Relaxed structures: ZrTiO4

In ZrTiO4, every Ti atom was replaced by Si, Ge, Nb or Hf. Each began in the structure of ZrTiO4, and the atoms and the lattice relaxed within its symmetry.

ZrSiO4 (P-4m2), unstable to distortion according to a learned potential, relaxed in PBE (Quantum ESPRESSO):
{"group": "P-4m2", "cell": {"a": 3.328, "c": 5.703}, "sites": [["O", "2g", 0, 0.5, 0.1784], ["O", "2g", 0, 0.5, 0.625], ["Si", "1c", 0.5, 0.5, 0.5], ["Zr", "1a", 0, 0, 0]]}

ZrSiO4 (P-4m2), held on the lattice of ZrTiO4, relaxed in PBE (Quantum ESPRESSO):
{"group": "P-4m2", "cell": {"a": 3.51, "c": 5.27}, "sites": [["O", "2g", 0, 0.5, 0.1799], ["O", "2g", 0, 0.5, 0.6435], ["Si", "1c", 0.5, 0.5, 0.5], ["Zr", "1a", 0, 0, 0]]}
